Relaxed structures: ScZrRuFe

Films of ScZrRuFe with (110) faces were cut to different thicknesses. Each has the bulk's composition, and bare surfaces. The in-plane lattice was held at the bulk's, and all atoms relaxed.

The (110) surface of ScZrRuFe (F-43m), 4.5 Å film, spin-polarized, relaxed in PBEsol:
8
Lattice="6.3015 0 0 0 4.4558 0 0 0 15.2279" pbc="T T F"
Sc 3.153 2.228 6.268
Zr 0.005 2.228 6.438
Ru 1.511 0 6.823
Fe 4.784 0 6.856
Fe 1.634 2.228 8.372
Ru 4.661 2.228 8.405
Zr 3.156 0 8.79
Sc 0.002 0 8.96

The (110) surface of ScZrRuFe (F-43m), 6.7 Å film, spin-polarized, relaxed in PBEsol:
12
Lattice="6.3015 0 0 0 4.4558 0 0 0 17.4558" pbc="T T F"
Sc 3.146 2.228 6.381
Zr 0.026 2.228 6.53
Ru 1.557 0 6.607
Fe 4.749 0 6.565
Sc 0.01 0 8.728
Zr 3.121 0 8.728
Fe 1.547 2.228 8.728
Ru 4.724 2.228 8.728
Ru 1.557 0 10.848
Fe 4.749 0 10.891
Zr 0.026 2.228 10.926
Sc 3.146 2.228 11.075

The (110) surface of ScZrRuFe (F-43m), 8.9 Å film, spin-polarized, relaxed in PBEsol:
16
Lattice="6.3015 0 0 0 4.4558 0 0 0 19.6837" pbc="T T F"
Sc 3.147 2.228 6.377
Zr 0.025 2.228 6.548
Ru 1.545 0 6.618
Fe 4.778 0 6.57
Zr 3.132 0 8.699
Fe 1.552 2.228 8.674
Ru 4.723 2.228 8.683
Sc 0.002 0 8.777
Sc 3.153 2.228 10.907
Ru 1.573 0 11.001
Fe 4.703 0 11.01
Zr 6.283 2.228 10.984
Zr 3.176 0 13.136
Fe 1.627 2.228 13.114
Ru 4.696 2.228 13.066
Sc 6.298 0 13.306

The (110) surface of ScZrRuFe (F-43m), 11.1 Å film, spin-polarized, relaxed in PBEsol:
20
Lattice="6.3015 0 0 0 4.4558 0 0 0 21.9116" pbc="T T F"
Sc 3.146 2.228 6.402
Ru 1.551 0 6.625
Fe 4.775 0 6.571
Zr 0.031 2.228 6.553
Zr 3.14 0 8.722
Fe 1.558 2.228 8.683
Ru 4.721 2.228 8.684
Sc 0 0 8.77
Ru 1.576 0 10.956
Fe 4.705 0 10.956
Sc 3.15 2.228 10.956
Zr 6.288 2.228 10.956
Sc 0 0 13.142
Zr 3.14 0 13.19
Fe 1.558 2.228 13.228
Ru 4.721 2.228 13.228
Ru 1.551 0 15.287
Fe 4.775 0 15.341
Zr 0.031 2.228 15.359
Sc 3.146 2.228 15.509
